Fe2Ni3Cu (P4/mmm)

The starting structure is a calculated one from the Alexandria database (agm003437126).

Our DFT code relaxed the cell in PBEsol, with our DFT code's soft PAW datasets, plane waves to 420 eV, Gaussian smearing of 0.1 eV. That geometry also served for MS-PBEl (VASP). A copy was also relaxed with the machine-learned potential SevenNet-l3i5 and r2SCAN (our DFT code).

Computing times, on virtual CPUs of a shared AMD EPYC server
Method | k-points | One run
PBEsol (our DFT code) | 16×16×4 | 72 s on 1 CPU
MS-PBEl (VASP) | 16×16×4 | not given
r2SCAN (our DFT code) | 16×16×4 | 58 s on 1 CPU
SevenNet-l3i5 | n/a | under 1 s on 1 CPU
PBEsol+DMFT (w2dynamics) | 22×22×6 | not given
One run is the wall time to compute the 6-atom cell from scratch, at fixed geometry with those k-points, plus any analysis of its bands, orbitals and charges, which differs between methods. DMFT's k-points and times are for primitive cells, which can have fewer atoms, and one run covers its bands and all the iterations of its loop.

MS-PBEl is a meta-GGA “made simple”, meant for molecules on metals. The density of states is a broadened average over interpolated bands, and can be 20% or more from the value at the Fermi level itself. Bulk Fe2Ni3Cu was computed with parallel spins. At its relaxed geometry under PBEsol, the lower of two antiparallel starts ends within 15 meV per magnetic atom, so the true order is left open.

Tetragonal, P4/mmm (No. 123), with a = 2.481 Å, c = 10.497 Å
Fe 2g (0, 0, 0.1670)
Ni 1c (1/2, 1/2, 0), 2h (1/2, 1/2, 0.3309)
Cu 1b (0, 0, 1/2)

At 0 K, PBEsol finds no imaginary vibration at the zone centre.

Property | PBEsol | SevenNet-l3i5 | MS-PBEl | r2SCAN
Formation energy (eV/atom) | −0.028 | −0.038 | n/a | −0.048
Spin moment per atom (μB) | 1.10 | n/a | 1.19 | 1.26
Volume per atom (Å³) | 10.77 | 11.50 | n/a | 11.09
Bulk modulus (GPa) | 202 | 151 | n/a | 192
Density of states at E_F (states/eV per atom) | 0.75 | n/a | 0.63 | 0.64
Shear modulus (GPa) | 92 | 63 | n/a | 77
Debye temperature from elasticity (K) | 482 | 404 | n/a | 445
Highest phonon at Γ (cm⁻¹) | 298 | 332 | n/a | 298

It has no band gap in PBEsol, and the states at the Fermi level are mainly Ni d and Fe d. The hybrid HSE06 in our DFT code has no result, as it relaxes the crystal to another structure. The hybrid HSEsol in our DFT code has no result, as it relaxes the crystal to another structure. Dynamical mean-field theory (PBEsol+DMFT in w2dynamics; U = 6.6 eV and J = 0.82 eV on Fe d; U = 8.5 eV and J = 0.93 eV on Ni d) describes the paramagnet at 600 K. Such results depend on U and J. The paramagnet is a bad metal, in which d electrons of Fe scatter too strongly to form quasiparticles, so it has no mass enhancement. It has unscreened d moments of up to 2.1 μB.